Crystal record: Si2Se3O (C2)

Si2Se3O was modelled from SiO2 (I-42d) by replacing 75% of the O by Se in an ordered pattern.

The geometry is from r2SCAN (VASP, 520 eV cutoff) under symmetry constraints. Single-point runs followed with the hybrid HSE06 (VASP).

Computing times, on virtual CPUs of a shared Intel Xeon server
Method | k-points | One run
r2SCAN (VASP) | 8×8×8 | 5.6 min on 2 CPUs
rSCAN (VASP) | 8×8×8 | 10 min on 1 CPU
HSE06 (VASP) | 4×4×4 | 3.5 min on 6 CPUs
DD-PBE0 (VASP) | 4×4×4 | 3.4 min on 6 CPUs
One run is the wall time to compute the 6-atom cell from scratch, at fixed geometry with those k-points, plus any analysis of its bands, orbitals and charges, which differs between methods. One run of DD-PBE0 (VASP) leaves out the run for its permittivity.

An atom moved by 0.8 Å as the cell relaxed, so its bonds may not be those that it was built with. For the thermal conductivity, force constants were fitted to randomly displaced supercells, with k-meshes of their own, for the phonons' Boltzmann equation with three-phonon, four-phonon and isotope scattering. The crystal is perfect, ordered and at its 0 K volume, and conduction and scattering by electrons are left out. With r2SCAN or PBEsol, half of about 90 measured crystals came within a fifth and nine in ten within a factor of 2, not counting the softest and most anharmonic, for which no value is given. Where no program gave Born charges under r2SCAN, PBEsol's were used, which in eleven tests changed a value by up to 4%. A random alloy can conduct several times less than an ordered one, and tens of times less if its masses differ widely. A learned potential lacks long-range dipole forces, and is typically 10 to 25% from DFT.

The crystal is monoclinic (C2). Its primitive cell in POSCAR format:
Si2Se3O
1.0
-3.0063 2.8575 4.4491
3.0063 -2.6003 4.2715
3.0063 2.6003 -4.2715
Se O Si
3 1 2
Direct
0.6272 0.6328 0.561
0.375 0.9196 0.0446
0.1228 0.1838 0.5057
0.875 0.2328 0.8578
0.7639 0.2565 0.5385
0.9861 0.0245 0.9925

At 0 K, r2SCAN finds no imaginary vibration at the zone centre.

Method | Band gap (eV) | Formation energy (eV/atom) | Volume per atom (Å³) | Mean lattice thermal conductivity at 300 K (W/(m K))
r2SCAN | 2.90 | −1.032 | 23.82 | 6.36
HSE06 | 3.50 | n/a | n/a | n/a

In r2SCAN the gap is nearly direct; the valence edge is mainly Se p; the conduction edge is mainly Se p and Si s.